Relaxed structures from a DFT study of interstitial Cr in HfO2 (P21/c)

They can include metastable forms and reference structures, such as a clean host or a free molecule. Learned potentials proposed many of the starting structures, and made any amorphous part.

A periodic cell (CrHf24O48, charge +4, atomic moments summing to 1.8 μB), relaxed in r2SCAN:
73
Lattice="5.9776 -5.1817 -5.2301 5.9776 5.1817 -5.2301 3.3847 0 10.4407" pbc="T T T"
O 8.46 0.891 -6.994
Hf 10.123 -0.234 -6.707
Hf 7.297 2.402 -6.323
O 9.011 -1.792 -6.026
O 10.877 1.219 -5.306
O 6.249 -1.223 -5.165
O 11.337 -1.333 -5.125
O 6.309 4.014 -5.115
O 8.038 -3.513 -4.386
O 8.114 1.804 -4.426
Hf 9.905 2.699 -4.152
Hf 9.828 -2.311 -4.077
Hf 6.989 0.255 -3.768
Hf 12.042 0.183 -3.69
Hf 6.589 -4.949 -3.548
O 8.663 -0.828 -3.469
O 5.203 -3.806 -2.653
O 5.346 1.331 -2.705
O 10.461 1.318 -2.714
O 5.963 -1.416 -2.625
O 10.946 -1.329 -2.493
O 5.767 3.856 -2.489
O 7.609 -4.38 -1.827
Hf 4.556 -0.32 -1.784
O 7.618 0.83 -1.827
O 12.762 0.864 -1.818
O 2.452 0.738 -1.614
Hf 9.366 -0.213 -1.511
Hf 14.466 -0.206 -1.548
Hf 6.571 2.437 -1.129
Hf 6.524 -2.837 -1.049
O 8.228 3.439 -0.922
O 8.236 -1.771 -0.838
O 3.119 -1.563 -0.769
O 9.974 1.259 -0.119
O 5.483 -1.304 0.045
O 4.483 1.001 0
O 10.512 -1.25 0.113
Cr 2.827 0.179 0.066
O 7.06 1.734 0.736
O 7.236 -3.486 0.806
O 12.284 1.745 0.783
Hf 8.935 -2.368 1.078
Hf 8.914 2.78 1.071
Hf 11.131 0.23 1.507
O 2.635 -0.76 1.599
Hf 6.053 0.167 1.574
O 7.754 -0.856 1.795
O 12.867 -0.83 1.805
O 7.769 4.289 1.79
O 9.623 -3.834 2.511
O 4.443 1.358 2.537
O 9.541 1.36 2.489
O 4.877 -1.327 2.683
O 10.045 -1.297 2.697
O 10.081 3.851 2.705
O 6.75 0.869 3.426
Hf 8.477 -0.17 3.687
Hf 3.42 -0.139 3.722
Hf 5.588 -2.817 4.127
Hf 10.604 -2.681 4.103
Hf 5.601 2.401 4.16
O 7.3 -1.709 4.383
O 7.352 3.444 4.431
O 9.106 -3.887 5.138
O 4.043 1.245 5.131
O 9.171 1.307 5.111
O 4.489 -1.252 5.331
O 6.324 1.723 6.112
Hf 8.025 -2.39 6.223
Hf 8.01 2.804 6.297
Hf 5.124 0.171 6.728
O 6.909 -0.859 7.017

A periodic cell (CrHf24O48, charge +2, atomic moments summing to 3.5 μB), relaxed in r2SCAN:
73
Lattice="5.9776 -5.1817 -5.2301 5.9776 5.1817 -5.2301 3.3847 0 10.4407" pbc="T T T"
O 8.466 0.876 -7.012
Hf 10.148 -0.221 -6.709
Hf 7.265 -2.734 -6.333
Hf 7.299 2.379 -6.327
O 9.014 -1.742 -6.015
O 10.86 1.249 -5.313
O 6.252 -1.243 -5.159
O 11.35 -1.266 -5.106
O 6.215 3.936 -5.084
O 8.028 -3.467 -4.379
O 8.1 1.763 -4.437
Hf 9.823 -2.34 -4.119
Hf 9.857 2.739 -4.138
Hf 6.971 0.23 -3.768
Hf 12.027 0.2 -3.691
Hf 6.648 -4.985 -3.55
O 8.66 -0.839 -3.454
O 5.373 1.329 -2.782
O 5.225 -3.815 -2.668
O 10.446 1.322 -2.719
O 5.922 -1.386 -2.591
O 10.934 -1.343 -2.499
O 5.758 3.841 -2.46
O 7.585 -4.363 -1.785
O 7.615 0.834 -1.815
O 12.747 0.858 -1.804
Hf 4.498 -0.231 -1.733
O 2.574 0.86 -1.744
Hf 9.359 -0.216 -1.519
Hf 14.452 -0.218 -1.533
Hf 6.489 -2.817 -1.057
Hf 6.492 2.377 -1.078
O 8.199 3.442 -0.852
O 8.21 -1.757 -0.832
O 3.091 -1.644 -0.807
O 4.866 1.218 -0.143
O 9.995 1.258 -0.126
Cr 2.692 0.083 0.048
O 5.424 -1.273 0.059
O 10.499 -1.254 0.105
O 7.204 -3.454 0.821
O 7.183 1.745 0.798
O 12.297 1.744 0.792
Hf 8.931 -2.373 1.077
Hf 8.926 2.805 1.071
Hf 6.043 0.21 1.514
Hf 11.136 0.224 1.501
O 7.755 -0.851 1.773
O 2.599 -0.832 1.754
O 12.866 -0.844 1.799
O 7.771 4.32 1.797
O 9.606 -3.84 2.513
O 4.433 1.328 2.482
O 9.564 1.353 2.477
O 4.916 -1.337 2.69
O 10.054 -1.316 2.697
O 10.081 3.861 2.731
O 6.747 0.861 3.408
Hf 3.381 -0.198 3.704
Hf 8.476 -0.192 3.667
Hf 5.591 -2.808 4.128
Hf 5.584 2.372 4.135
O 7.318 -1.727 4.379
O 7.313 3.44 4.406
O 9.112 -3.918 5.134
O 4.016 1.246 5.111
O 9.156 1.269 5.079
O 4.519 -1.247 5.333
O 6.317 1.719 6.048
Hf 8.045 -2.384 6.245
Hf 8.015 2.801 6.285
Hf 5.151 0.197 6.746
O 6.922 -0.851 6.995

A periodic cell (CrHf24O48, atomic moments summing to 1.7 μB), relaxed in r2SCAN:
73
Lattice="5.9776 -5.1817 -5.2301 5.9776 5.1817 -5.2301 3.3847 0 10.4407" pbc="T T T"
O 8.457 0.867 -7.024
Hf 10.174 -0.212 -6.732
Hf 7.287 -2.813 -6.284
Hf 7.282 2.363 -6.316
O 9.021 -1.73 -6.02
O 10.854 1.255 -5.328
O 6.23 -1.245 -5.157
O 11.36 -1.237 -5.118
O 6.147 3.877 -5.101
O 8.075 1.75 -4.448
O 8.016 -3.374 -4.332
Hf 9.806 -2.338 -4.134
Hf 6.933 0.222 -3.758
Hf 12.002 0.225 -3.702
Hf 6.742 -4.997 -3.646
O 8.656 -0.806 -3.456
O 5.363 1.333 -2.778
O 5.228 -3.824 -2.687
O 10.442 1.348 -2.725
O 5.901 -1.385 -2.589
O 10.923 -1.339 -2.506
O 5.744 3.833 -2.475
O 7.595 -4.357 -1.792
O 7.611 0.845 -1.812
O 2.613 0.899 -1.796
O 12.738 0.867 -1.812
Hf 4.4 -0.215 -1.675
Hf 9.345 -0.212 -1.534
Hf 14.446 -0.223 -1.526
Hf 6.468 -2.817 -1.098
Hf 6.462 2.378 -1.09
O 8.216 -1.762 -0.845
O 3.057 -1.681 -0.821
O 8.176 3.443 -0.821
O 4.865 1.277 -0.13
O 9.976 1.254 -0.128
O 5.487 -1.29 0.04
O 10.488 -1.257 0.105
Cr 2.705 0.086 0.076
O 7.206 -3.468 0.805
O 7.175 1.73 0.797
O 12.276 1.731 0.791
Hf 3.849 -2.36 1.048
Hf 8.919 -2.379 1.076
Hf 8.9 2.801 1.079
Hf 5.996 0.198 1.497
Hf 11.12 0.215 1.508
O 2.542 -0.908 1.824
O 7.734 -0.87 1.772
O 12.835 -0.861 1.795
O 7.747 4.312 1.804
O 9.583 -3.871 2.511
O 4.414 1.328 2.486
O 9.546 1.336 2.477
O 4.925 -1.316 2.697
O 10.037 -1.349 2.703
O 10.064 3.849 2.729
O 6.739 0.863 3.392
Hf 3.352 -0.214 3.703
Hf 8.464 -0.223 3.666
Hf 5.576 -2.812 4.128
Hf 5.57 2.361 4.124
O 7.289 -1.722 4.386
O 7.272 3.448 4.402
O 9.037 -3.906 5.121
O 4.007 1.239 5.112
O 9.123 1.244 5.076
O 4.496 -1.256 5.335
O 6.307 1.703 6.021
Hf 8.05 -2.393 6.27
Hf 8.004 2.798 6.296
Hf 5.149 0.196 6.749
O 6.889 -0.874 6.991

A periodic cell (CrHf24O48, atomic moments summing to 3.3 μB), relaxed in r2SCAN:
73
Lattice="5.9776 -5.1817 -5.2301 5.9776 5.1817 -5.2301 3.3847 0 10.4407" pbc="T T T"
O 8.436 0.831 -7.005
Hf 10.166 -0.216 -6.722
Hf 7.258 -2.769 -6.313
Hf 7.283 2.358 -6.315
O 9.024 -1.756 -6.046
O 10.85 1.251 -5.312
O 6.237 -1.252 -5.159
O 11.355 -1.237 -5.114
O 6.148 3.881 -5.092
O 8.043 -3.441 -4.398
O 8.062 1.755 -4.422
Hf 9.805 -2.359 -4.153
Hf 9.83 2.768 -4.156
Hf 6.922 0.215 -3.747
Hf 12.013 0.21 -3.696
Hf 6.693 -4.979 -3.599
O 8.653 -0.83 -3.465
O 5.364 1.345 -2.772
O 5.186 -3.808 -2.665
O 10.438 1.332 -2.723
O 5.925 -1.375 -2.577
O 10.923 -1.344 -2.505
O 5.745 3.835 -2.468
O 7.581 -4.343 -1.794
O 7.621 0.844 -1.814
O 2.56 0.862 -1.775
O 12.733 0.857 -1.8
Hf 4.417 -0.205 -1.641
Hf 9.344 -0.222 -1.535
Hf 14.459 -0.222 -1.523
Hf 6.442 -2.802 -1.083
Hf 6.486 2.388 -1.098
O 8.201 -1.756 -0.838
O 3.066 -1.74 -0.838
O 8.197 3.458 -0.833
O 4.961 1.299 -0.148
O 9.985 1.254 -0.131
Cr 2.569 0 -0.002
O 5.461 -1.277 0.075
O 10.486 -1.255 0.103
O 7.195 -3.459 0.816
O 7.213 1.74 0.803
O 12.273 1.751 0.807
Hf 8.91 -2.377 1.068
Hf 8.921 2.809 1.075
Hf 6.011 0.221 1.493
Hf 11.128 0.22 1.506
O 2.572 -0.862 1.769
O 7.738 -0.858 1.77
O 12.85 -0.848 1.787
O 7.76 4.319 1.802
O 9.582 -3.851 2.503
O 4.415 1.329 2.478
O 9.549 1.342 2.476
O 4.914 -1.332 2.698
O 10.034 -1.333 2.695
O 10.078 3.851 2.725
O 6.734 0.862 3.398
Hf 3.36 -0.194 3.689
Hf 8.458 -0.212 3.666
Hf 5.583 -2.807 4.132
Hf 5.571 2.37 4.127
O 7.298 -1.723 4.386
O 7.28 3.442 4.4
O 9.036 -3.907 5.124
O 4.001 1.246 5.104
O 9.118 1.236 5.083
O 4.516 -1.246 5.329
O 6.299 1.719 6.033
Hf 8.052 -2.381 6.283
Hf 8.008 2.792 6.299
Hf 5.156 0.192 6.744
O 6.912 -0.844 6.998

A periodic cell (CrHf24O48, charge -2), relaxed in r2SCAN:
73
Lattice="5.9776 -5.1817 -5.2301 5.9776 5.1817 -5.2301 3.3847 0 10.4407" pbc="T T T"
O 8.419 0.767 -7.005
Hf 10.218 -0.185 -6.751
Hf 7.313 -2.791 -6.266
Hf 7.32 2.352 -6.315
O 9.052 -1.728 -6.057
O 10.882 1.259 -5.34
O 6.214 -1.215 -5.153
O 11.4 -1.197 -5.134
O 6.185 3.909 -5.133
O 8.026 1.78 -4.437
O 7.869 -3.195 -4.245
Hf 9.783 -2.255 -4.144
Hf 6.884 0.256 -3.72
Hf 11.992 0.261 -3.709
O 8.641 -0.712 -3.45
O 5.219 -3.823 -2.699
O 5.309 1.33 -2.73
O 10.457 1.369 -2.728
O 5.865 -1.356 -2.577
O 10.931 -1.327 -2.484
O 5.748 3.825 -2.489
O 7.575 -4.402 -1.777
O 7.609 0.866 -1.794
O 12.751 0.878 -1.798
O 2.495 0.781 -1.565
Hf 4.286 -0.275 -1.49
Hf 9.342 -0.181 -1.547
Hf 14.45 -0.228 -1.526
Hf 6.483 -2.819 -1.143
Hf 6.439 2.378 -1.068
O 3.148 -1.94 -0.997
O 8.263 -1.784 -0.882
O 8.18 3.427 -0.786
O 4.872 1.329 -0.131
O 9.984 1.255 -0.117
O 5.632 -1.341 -0.003
O 10.495 -1.249 0.119
O 7.234 -3.481 0.794
Cr 3.28 0.502 0.769
O 7.172 1.72 0.815
O 12.286 1.742 0.827
Hf 3.85 -2.236 0.957
Hf 8.925 -2.384 1.07
Hf 8.876 2.802 1.083
Hf 0.825 0.204 1.542
Hf 5.924 0.163 1.486
Hf 11.131 0.21 1.522
O 7.735 -0.898 1.789
O 12.861 -0.842 1.767
O 7.733 4.315 1.82
O 2.466 -0.995 1.873
O 9.594 -3.862 2.507
O 4.334 1.323 2.456
O 9.543 1.329 2.485
O 10.043 -1.354 2.715
O 10.05 3.84 2.725
O 4.959 -1.342 2.758
O 6.708 0.863 3.412
Hf 3.344 -0.236 3.652
Hf 8.448 -0.22 3.662
Hf 5.57 -2.807 4.141
Hf 5.562 2.363 4.144
O 7.293 -1.722 4.412
O 7.273 3.44 4.414
O 9.081 -3.919 5.095
O 4.018 1.235 5.122
O 9.081 1.257 5.09
O 4.512 -1.264 5.366
O 6.286 1.739 6.089
Hf 8.055 -2.357 6.303
Hf 8.034 2.795 6.312
Hf 5.141 0.174 6.771
O 6.881 -0.833 7.009

A periodic cell (CrHf24O48, charge -2, atomic moments summing to 1.7 μB), relaxed in r2SCAN:
73
Lattice="5.9776 -5.1817 -5.2301 5.9776 5.1817 -5.2301 3.3847 0 10.4407" pbc="T T T"
O 8.431 0.784 -7.015
Hf 10.212 -0.194 -6.753
Hf 7.308 -2.793 -6.296
Hf 7.32 2.359 -6.31
O 9.049 -1.728 -6.039
O 10.879 1.249 -5.346
O 6.224 -1.223 -5.147
O 11.387 -1.207 -5.126
O 6.182 3.904 -5.121
O 8.033 1.764 -4.441
O 7.923 -3.239 -4.271
Hf 9.781 -2.244 -4.129
Hf 6.878 0.259 -3.718
Hf 11.995 0.258 -3.707
O 8.633 -0.723 -3.442
O 5.232 -3.827 -2.705
O 5.309 1.338 -2.729
O 10.458 1.376 -2.728
O 5.845 -1.348 -2.571
O 10.928 -1.295 -2.491
O 5.749 3.83 -2.482
O 7.586 -4.396 -1.775
O 2.514 0.896 -1.804
O 7.609 0.874 -1.794
O 12.753 0.882 -1.807
Hf 4.241 -0.246 -1.516
Hf 9.339 -0.178 -1.54
Hf 14.454 -0.222 -1.53
Hf 6.472 -2.81 -1.14
Hf 6.419 2.365 -1.057
O 3.125 -1.905 -0.972
O 8.255 -1.777 -0.88
O 8.155 3.434 -0.778
O 4.83 1.31 -0.104
O 9.98 1.255 -0.114
O 5.625 -1.339 0.009
O 10.492 -1.252 0.115
O 7.227 -3.48 0.786
Cr 3.303 0.391 0.834
O 7.163 1.714 0.812
O 12.295 1.725 0.817
Hf 3.868 -2.269 0.974
Hf 8.914 -2.378 1.068
Hf 8.872 2.796 1.094
Hf 5.928 0.157 1.51
Hf 11.13 0.21 1.52
Hf 0.835 0.202 1.551
O 7.736 -0.907 1.799
O 12.85 -0.859 1.775
O 7.729 4.313 1.815
O 2.48 -1.024 1.888
O 9.554 -3.854 2.494
O 9.544 1.326 2.486
O 4.399 1.385 2.519
O 10.051 -1.354 2.716
O 10.046 3.847 2.732
O 4.958 -1.33 2.794
O 6.735 0.861 3.417
Hf 3.341 -0.249 3.722
Hf 8.453 -0.222 3.671
Hf 5.574 -2.81 4.146
Hf 5.571 2.369 4.128
O 7.299 -1.728 4.413
O 7.282 3.454 4.401
O 9.1 -3.917 5.089
O 4.016 1.23 5.121
O 9.088 1.254 5.094
O 4.483 -1.276 5.367
O 6.304 1.731 6.028
Hf 8.059 -2.358 6.3
Hf 8.033 2.798 6.304
Hf 5.149 0.209 6.76
O 6.865 -0.861 6.993

A periodic cell (CrHf24O48, charge +6), relaxed in r2SCAN:
73
Lattice="5.9776 -5.1817 -5.2301 5.9776 5.1817 -5.2301 3.3847 0 10.4407" pbc="T T T"
O 8.44 0.912 -6.987
Hf 10.084 -0.241 -6.703
O 8.992 -1.822 -5.992
O 10.861 1.218 -5.311
O 6.239 -1.224 -5.177
O 11.329 -1.339 -5.126
O 6.243 3.981 -5.106
O 8.016 -3.605 -4.426
O 8.114 1.846 -4.449
Hf 9.927 2.662 -4.144
Hf 9.861 -2.261 -4.044
Hf 7.005 0.27 -3.794
Hf 12.055 0.185 -3.689
Hf 6.508 -4.993 -3.561
O 8.658 -0.83 -3.477
O 5.17 -3.825 -2.657
O 5.991 -1.442 -2.669
O 5.328 1.317 -2.698
O 10.456 1.317 -2.714
O 10.939 -1.309 -2.489
O 5.732 3.841 -2.485
O 7.615 -4.382 -1.913
O 7.612 0.836 -1.86
Hf 4.619 -0.351 -1.848
O 12.771 0.894 -1.843
Hf 9.354 -0.209 -1.498
Hf 14.443 -0.211 -1.548
O 2.428 0.759 -1.549
Hf 6.598 2.452 -1.153
Hf 6.533 -2.857 -1.069
O 8.232 3.458 -0.945
O 8.224 -1.769 -0.848
O 3.028 -1.388 -0.708
O 9.956 1.261 -0.119
O 5.459 -1.333 0.005
O 4.437 0.921 0.015
O 10.497 -1.256 0.113
Cr 2.872 0.242 0.064
O 7.029 1.715 0.704
O 7.253 -3.526 0.754
O 12.279 1.719 0.762
Hf 8.93 -2.38 1.063
Hf 8.894 2.771 1.065
O 2.664 -0.684 1.54
Hf 11.112 0.232 1.501
Hf 6.081 0.141 1.596
O 7.735 -0.897 1.811
O 12.829 -0.85 1.828
O 7.754 4.269 1.798
O 9.637 -3.839 2.501
O 4.435 1.374 2.512
O 9.511 1.361 2.491
O 4.844 -1.32 2.669
O 10.021 -1.284 2.686
O 10.068 3.854 2.713
O 6.736 0.87 3.414
Hf 8.455 -0.172 3.695
Hf 3.425 -0.121 3.723
Hf 5.572 -2.819 4.127
Hf 10.562 -2.636 4.07
Hf 10.605 2.387 4.106
Hf 5.589 2.407 4.158
O 7.264 -1.683 4.412
O 7.317 3.449 4.44
O 9.106 -3.885 5.131
O 4.033 1.245 5.12
O 9.151 1.296 5.117
O 4.472 -1.259 5.33
O 6.31 1.681 6.113
Hf 8.007 -2.415 6.204
Hf 7.968 2.795 6.299
Hf 5.089 0.15 6.707
O 6.866 -0.912 7.084

A periodic cell (CrHf24O48, charge -1, atomic moments summing to 1 μB), relaxed in r2SCAN:
73
Lattice="5.9776 -5.1817 -5.2301 5.9776 5.1817 -5.2301 3.3847 0 10.4407" pbc="T T T"
O 8.456 0.878 -7.017
Hf 10.185 -0.205 -6.737
Hf 7.297 -2.846 -6.269
Hf 7.297 2.393 -6.291
O 9.021 -1.725 -6.021
O 10.855 1.258 -5.332
O 6.226 -1.243 -5.169
O 11.368 -1.227 -5.123
O 6.089 3.855 -5.096
O 8.074 1.786 -4.435
O 7.99 -3.317 -4.29
Hf 9.796 -2.32 -4.135
Hf 6.936 0.237 -3.771
Hf 11.997 0.235 -3.704
O 8.673 -0.76 -3.469
O 5.371 1.328 -2.78
O 5.216 -3.833 -2.696
O 10.456 1.359 -2.722
O 5.935 -1.399 -2.619
O 10.925 -1.335 -2.506
O 5.73 3.819 -2.476
O 7.586 -4.384 -1.796
O 7.61 0.845 -1.812
O 2.656 0.914 -1.789
O 12.745 0.869 -1.814
Hf 4.41 -0.242 -1.688
Hf 9.343 -0.208 -1.54
Hf 14.454 -0.229 -1.522
Hf 6.472 -2.834 -1.127
Hf 6.441 2.367 -1.086
O 8.24 -1.782 -0.868
O 3.045 -1.637 -0.802
O 8.164 3.425 -0.822
O 9.968 1.248 -0.125
O 4.809 1.27 -0.117
O 5.571 -1.318 0.005
O 10.489 -1.258 0.108
Cr 2.875 0.21 0.159
O 7.22 -3.486 0.793
O 7.146 1.723 0.796
O 12.273 1.723 0.791
Hf 3.879 -2.303 1.029
Hf 8.917 -2.381 1.072
Hf 8.879 2.788 1.08
Hf 0.782 0.167 1.527
Hf 5.944 0.173 1.487
Hf 11.112 0.215 1.518
O 2.536 -0.893 1.831
O 7.726 -0.882 1.767
O 12.82 -0.867 1.802
O 7.743 4.304 1.808
O 9.592 -3.881 2.513
O 4.395 1.336 2.497
O 9.538 1.334 2.475
O 10.034 -1.36 2.701
O 4.927 -1.318 2.718
O 10.066 3.845 2.73
O 6.734 0.86 3.384
Hf 3.334 -0.221 3.707
Hf 8.46 -0.227 3.658
Hf 5.575 -2.818 4.133
Hf 5.563 2.351 4.117
O 7.28 -1.72 4.388
O 7.248 3.449 4.403
O 9.005 -3.902 5.113
O 4.004 1.227 5.119
O 9.126 1.242 5.072
O 4.483 -1.267 5.348
O 6.302 1.685 6.013
Hf 8.067 -2.403 6.267
Hf 7.988 2.79 6.309
Hf 5.15 0.182 6.758
O 6.882 -0.896 6.989

A periodic cell (CrHf24O48, charge -1, atomic moments summing to 2.4 μB), relaxed in r2SCAN:
73
Lattice="5.9776 -5.1817 -5.2301 5.9776 5.1817 -5.2301 3.3847 0 10.4407" pbc="T T T"
O 8.432 0.824 -7.005
Hf 10.164 -0.217 -6.71
Hf 7.27 -2.856 -6.265
Hf 7.28 2.352 -6.316
O 9.02 -1.751 -6.024
O 10.858 1.255 -5.314
O 6.23 -1.254 -5.157
O 11.361 -1.225 -5.107
O 6.133 3.849 -5.083
O 8.037 -3.427 -4.356
O 8.067 1.752 -4.445
Hf 9.808 -2.353 -4.153
Hf 6.924 0.216 -3.761
Hf 12.008 0.234 -3.691
Hf 6.705 -4.989 -3.629
O 8.658 -0.821 -3.466
O 5.382 1.34 -2.783
O 5.192 -3.809 -2.658
O 10.444 1.36 -2.725
O 5.919 -1.375 -2.585
O 10.927 -1.338 -2.507
O 5.726 3.837 -2.459
O 7.587 -4.346 -1.799
O 7.631 0.849 -1.822
O 2.637 0.903 -1.812
O 12.742 0.873 -1.8
Hf 4.408 -0.196 -1.612
Hf 9.353 -0.213 -1.542
Hf 14.483 -0.211 -1.509
Hf 6.452 -2.809 -1.098
Hf 6.493 2.387 -1.106
O 3.069 -1.747 -0.877
O 8.227 -1.762 -0.85
O 8.193 3.465 -0.812
O 4.973 1.334 -0.157
O 9.976 1.253 -0.13
O 5.546 -1.294 0.038
Cr 2.574 0.003 0.004
O 10.496 -1.253 0.101
O 7.216 -3.472 0.805
O 7.213 1.734 0.801
O 12.25 1.755 0.817
Hf 3.842 -2.322 1.024
Hf 8.921 -2.377 1.07
Hf 8.91 2.812 1.085
Hf 5.983 0.208 1.478
Hf 11.12 0.211 1.513
O 2.494 -0.908 1.811
O 7.729 -0.874 1.769
O 12.839 -0.854 1.795
O 7.756 4.317 1.816
O 9.58 -3.878 2.508
O 4.409 1.337 2.481
O 9.546 1.335 2.478
O 10.027 -1.361 2.696
O 4.917 -1.306 2.694
O 10.082 3.842 2.723
O 6.737 0.864 3.383
Hf 3.351 -0.197 3.683
Hf 8.462 -0.234 3.66
Hf 5.573 -2.807 4.131
Hf 5.581 2.367 4.117
O 7.277 -1.71 4.396
O 7.279 3.447 4.402
O 4.008 1.244 5.103
O 9.112 1.226 5.075
O 8.956 -3.89 5.156
O 4.509 -1.245 5.332
O 6.301 1.71 6.014
Hf 8.045 -2.375 6.295
Hf 8 2.79 6.308
Hf 5.166 0.193 6.751
O 6.905 -0.844 7.004

A periodic cell (CrHf24O48, charge +1, atomic moments summing to 2.6 μB), relaxed in r2SCAN:
73
Lattice="5.9776 -5.1817 -5.2301 5.9776 5.1817 -5.2301 3.3847 0 10.4407" pbc="T T T"
O 8.466 0.862 -7.017
Hf 10.175 -0.213 -6.729
Hf 7.275 -2.742 -6.321
Hf 7.294 2.365 -6.32
O 9.03 -1.736 -6.033
O 10.861 1.255 -5.321
O 6.252 -1.248 -5.148
O 11.361 -1.242 -5.116
O 6.188 3.898 -5.098
O 8.046 -3.427 -4.383
O 8.087 1.749 -4.429
Hf 9.822 -2.348 -4.137
Hf 9.845 2.746 -4.145
Hf 6.946 0.22 -3.742
Hf 12.026 0.208 -3.698
Hf 6.728 -4.99 -3.598
O 8.658 -0.834 -3.451
O 5.367 1.339 -2.766
O 5.237 -3.815 -2.681
O 10.45 1.326 -2.722
O 5.909 -1.376 -2.566
O 10.936 -1.342 -2.504
O 5.768 3.841 -2.473
O 7.602 -4.348 -1.786
O 7.627 0.846 -1.809
O 2.555 0.87 -1.764
O 12.748 0.858 -1.804
Hf 4.423 -0.205 -1.668
Hf 9.358 -0.219 -1.526
Hf 14.457 -0.219 -1.529
Hf 6.473 -2.809 -1.077
Hf 6.488 2.384 -1.084
O 3.076 -1.705 -0.821
O 8.205 -1.749 -0.831
O 8.203 3.451 -0.838
O 4.91 1.275 -0.129
O 10 1.258 -0.127
Cr 2.638 0.041 0.025
O 5.419 -1.267 0.08
O 10.496 -1.254 0.105
O 7.202 -3.451 0.817
O 7.204 1.743 0.804
O 12.301 1.742 0.797
Hf 8.924 -2.373 1.074
Hf 8.93 2.807 1.074
Hf 6.038 0.217 1.509
Hf 11.138 0.225 1.504
O 2.616 -0.863 1.774
O 7.753 -0.853 1.776
O 12.86 -0.85 1.792
O 7.771 4.322 1.796
O 9.594 -3.842 2.506
O 4.439 1.329 2.484
O 9.561 1.346 2.48
O 4.933 -1.336 2.7
O 10.051 -1.321 2.701
O 10.078 3.856 2.729
O 6.75 0.862 3.409
Hf 3.383 -0.201 3.702
Hf 8.473 -0.203 3.674
Hf 5.599 -2.807 4.132
Hf 5.584 2.373 4.133
O 7.321 -1.729 4.385
O 7.301 3.443 4.402
O 9.108 -3.915 5.117
O 4.015 1.247 5.111
O 9.142 1.248 5.088
O 4.523 -1.247 5.332
O 6.314 1.72 6.041
Hf 8.058 -2.382 6.272
Hf 8.021 2.799 6.293
Hf 5.155 0.199 6.744
O 6.914 -0.85 6.993

A periodic cell (CrHf24O48, charge +3, atomic moments summing to 2.7 μB), relaxed in r2SCAN:
73
Lattice="5.9776 -5.1817 -5.2301 5.9776 5.1817 -5.2301 3.3847 0 10.4407" pbc="T T T"
O 8.466 0.886 -7.008
Hf 10.133 -0.231 -6.703
Hf 7.248 -2.714 -6.342
Hf 7.303 2.39 -6.334
O 9.001 -1.753 -6.01
O 10.866 1.22 -5.3
O 6.249 -1.222 -5.165
O 11.335 -1.329 -5.119
O 6.371 4.032 -5.116
O 8.012 -3.502 -4.39
O 8.113 1.78 -4.434
Hf 9.81 -2.348 -4.095
Hf 9.879 2.722 -4.13
Hf 6.985 0.24 -3.767
Hf 12.028 0.184 -3.69
Hf 6.635 -4.945 -3.517
O 8.657 -0.844 -3.453
O 5.215 -3.802 -2.651
O 5.369 1.34 -2.736
O 10.45 1.318 -2.71
O 5.939 -1.395 -2.609
O 10.943 -1.338 -2.496
O 5.767 3.854 -2.48
O 7.597 -4.368 -1.777
Hf 4.513 -0.266 -1.778
O 7.616 0.828 -1.817
O 12.751 0.853 -1.811
O 2.522 0.823 -1.725
Hf 14.473 -0.195 -1.551
Hf 9.363 -0.22 -1.513
Hf 6.54 2.414 -1.108
Hf 6.496 -2.818 -1.039
O 8.207 3.428 -0.894
O 8.222 -1.765 -0.83
O 3.113 -1.604 -0.791
O 9.978 1.256 -0.118
Cr 2.741 0.099 0.034
O 4.531 1.031 -0.029
O 5.457 -1.303 0.059
O 10.513 -1.25 0.107
O 7.216 -3.468 0.826
O 7.08 1.736 0.756
O 12.291 1.745 0.789
Hf 8.928 -2.367 1.077
Hf 8.913 2.787 1.07
Hf 11.135 0.227 1.503
Hf 6.025 0.175 1.552
O 2.649 -0.786 1.719
O 7.753 -0.846 1.783
O 12.872 -0.836 1.802
O 7.766 4.3 1.786
O 9.601 -3.836 2.507
O 4.441 1.347 2.537
O 9.549 1.355 2.481
O 4.918 -1.338 2.701
O 10.051 -1.307 2.693
O 10.078 3.851 2.703
O 6.755 0.872 3.417
Hf 3.406 -0.17 3.711
Hf 8.477 -0.181 3.675
Hf 5.592 -2.817 4.133
Hf 5.605 2.392 4.152
O 7.309 -1.718 4.377
O 7.374 3.448 4.426
O 9.1 -3.893 5.134
O 4.046 1.252 5.128
O 9.171 1.308 5.096
O 4.489 -1.252 5.333
O 6.341 1.733 6.079
Hf 8.042 -2.386 6.229
Hf 8.024 2.809 6.289
Hf 5.139 0.194 6.739
O 6.914 -0.853 6.99
